Computed properties of NaScGeBr3Cl3 (P1)

This crystal was built from RbScGeCl6 (P312) by replacing 50% of the Cl by Br in an ordered pattern, then replacing Rb by Na.

How was it computed?
r2SCAN: meta-GGA DFT (our DFT code), gave the structure
HSE06: hybrid DFT (our DFT code), at the r2SCAN geometry
PBEsol: plane-wave DFT (our DFT code), relaxed for itself

Computing times, on virtual CPUs of a shared AMD EPYC server
Method | k-points | One run
r2SCAN (our DFT code) | 4×4×4 | 78 s on 1 CPU
PBEsol (our DFT code) | 4×4×4 | 41 s on 1 CPU
LAK (VASP) | 4×4×4 | not given
MVS (VASP) | 4×4×4 | not given
LC-ωPBE (VASP) | 3×3×2 | not given
HSE06 (our DFT code) | 3×3×2 | 54 s on 1 CPU
One run is the wall time to compute the 9-atom cell from scratch, at fixed geometry with those k-points, plus any analysis of its bands, orbitals and charges, which differs between methods.

The formation energy's elemental references include the Br2 molecule.

What does the calculation predict?
Property | Method and value
Band gap (eV) | r2SCAN gives 3.05, HSE06 gives 3.92, PBEsol gives 2.72
Formation energy (eV/atom) | r2SCAN gives −1.713, PBEsol gives −1.566
Volume per atom (Å³) | r2SCAN gives 28.05, PBEsol gives 27.43
Mean static permittivity | r2SCAN gives 14.5, PBEsol gives 12.6

In r2SCAN the gap is nearly direct; the valence edge is mainly Br p and Ge s; the conduction edge is mainly Sc d. LC-ωPBE typically makes a semiconductor's gap 4.5 eV too wide. The hybrid LC-ωPBE in the program VASP disagrees on the band gap, giving 9.05 eV.

What is known of its stability?
At 0 K, r2SCAN finds no imaginary vibration at the zone centre.

Where are the atoms?
The crystal is triclinic, P1 (No. 1), with a = 6.304 Å, b = 6.781 Å, c = 6.799 Å, α = 119.7°, β = 90.0°, γ = 90.3°. Its sites are Cl (0.286, 0.634, 0.649), (0.723, 0.034, 0.671), (0.726, 0.640, 0.981); Br (0.253, 0.359, 0.997), (0.254, 0.017, 0.368), (0.754, 0.343, 0.361); Sc (0.511, 0.340, 0.674); Ge (0.498, 0.670, 0.338); Na (0.994, 0.963, 0.962).